Ba2MgSn2 (C2/m)

Ba2MgSn2 was built from Ba2AgSn2 (C2/m) by replacing Ag by Mg.

PBEsol: plane-wave DFT (VASP), gave the structure
PET-OMat-S: machine-learned potential, relaxed for itself
r2SCAN: meta-GGA DFT (VASP), relaxed for itself

Computing times, on virtual CPUs of a shared Intel Xeon server
Method | k-points | One run
PBEsol (VASP) | 7×7×3 | 4.7 min on 6 CPUs
r2SCAN (VASP) | 7×7×3 | 2.8 min on 16 CPUs
OFR2 (VASP) | 7×7×3 | 39 min on 4 CPUs
HSE06 (VASP) | 4×4×2 | 21 min on 16 CPUs
PET-OMat-S | n/a | under 1 s on 1 CPU
One run is the wall time to compute the 10-atom cell from scratch, at fixed geometry with those k-points, plus any analysis of its bands, orbitals and charges, which differs between methods.

Method | Formation energy (eV/atom) | Volume per atom (Å³) | Bulk modulus (GPa)
PBEsol | −0.651 | 33.90 | n/a
PET-OMat-S | −0.603 | 35.95 | 29
r2SCAN | −0.715 | 35.37 | n/a

It has no band gap in PBEsol.

At 0 K, PET-OMat-S finds no imaginary vibration in a supercell of 40 atoms.

Monoclinic, C2/m (No. 12), with a = 12.287 Å, b = 5.175 Å, c = 12.235 Å, β = 119.4°
Mg 4i (0.7800, 0, 0.1364)
Sn 4i (0.1384, 0, 0.0611), 4i (0.0113, 0, 0.3827)
Ba 4i (0.3172, 0, 0.3990), 4i (0.4965, 0, 0.1722)